Computed properties of ScMgBiSb (P4/nmm)

ScMgBiSb was modelled from LaAgBiSb (P4/nmm; itself made from LaAuSb2 by substitution) by replacing Ag by Mg, then replacing La by Sc.

Structure relaxed by PBE in a DFT program. Relaxed separately: the machine-learned potential PET-OMat-S.

Computing times, on virtual CPUs of a shared Intel Xeon (Granite Rapids) server
Method | k-points | One run
PBE | 9×9×4 | 2 min on 1 CPU
PET-OMat-S | n/a | under 1 s on 1 CPU
One run is the wall time to compute the 8-atom cell from scratch, at fixed geometry with those k-points, plus any analysis of its bands, orbitals and charges, which differs between methods.

The density of states is a broadened average over interpolated bands, and can be 20% or more from the value at the Fermi level itself.

Tetragonal, P4/nmm (No. 129, origin choice 1), with a = 4.422 Å, c = 10.428 Å
Mg 2a (0, 0, 0)
Sb 2c (1/2, 0, 0.1887)
Sc 2c (0, 1/2, 0.2782)
Bi 2b (0, 0, 1/2)

Property | PBE | PET-OMat-S
Formation energy (eV/atom) | −0.397 | −0.379
Volume per atom (Å³) | 25.49 | 25.32
Bulk modulus (GPa) | n/a | 50
Density of states at E_F (states/eV per atom) | 0.59 | n/a

It has no band gap in PBE, and the states at the Fermi level are mainly Sc d.

At 0 K, PET-OMat-S finds no imaginary vibration in a supercell of 32 atoms.